SrAg4PBi (R3m)

This crystal was built from SrAg4SbBi (R3m; itself made from SrAg4Sb2 by substitution) by replacing Sb by P.

Structure relaxed by PBEsol in the program VASP. Relaxed separately: the machine-learned potential SevenNet-0.

Computing times, on virtual CPUs of a shared server
Method | k-points | One run
PBEsol (VASP) | 9×9×9 | 2.6 min on 2 CPUs
SCAN (VASP) | 9×9×9 | 2.1 min on 12 CPUs
SevenNet-0 | n/a | under 1 s on 1 CPU
One run is the wall time to compute the 7-atom cell from scratch, at fixed geometry with those k-points, plus any analysis of its bands, orbitals and charges, which differs between methods.

A machine-learned potential finds that this structure, once disturbed, distorts and gains at least 14 meV per atom. The density of states is a broadened average over interpolated bands, and can be 20% or more from the value at the Fermi level itself. The formation energy's elemental references include orthorhombic P.

Property | Method and value
Formation energy (eV/atom) | PBEsol gives −0.230, SevenNet-0 gives −0.230
Volume per atom (Å³) | PBEsol gives 21.41, SevenNet-0 gives 23.04
Density of states at E_F (states/eV per atom) | PBEsol gives 0.19

It has no band gap in PBEsol, and the states at the Fermi level are mainly Bi p, Ag d and Ag p.

At 0 K, SevenNet-0 finds a vibration that is very soft or unstable.

The crystal is trigonal (R3m). Its primitive cell in JSON:
{"lattice_angstrom": [[4.581, 0.0, 0.0], [-2.2905, -3.9672, 0.0], [0.0, 2.6448, -8.2455]], "species": ["Sr", "Ag", "Ag", "Ag", "Ag", "P", "Bi"], "fractional": [[0.9889, 0.9777, 0.9666], [0.8561, 0.7123, 0.5684], [0.1503, 0.3005, 0.4508], [0.5682, 0.1364, 0.7046], [0.4441, 0.8882, 0.3324], [0.253, 0.5061, 0.7591], [0.7394, 0.4787, 0.2181]]}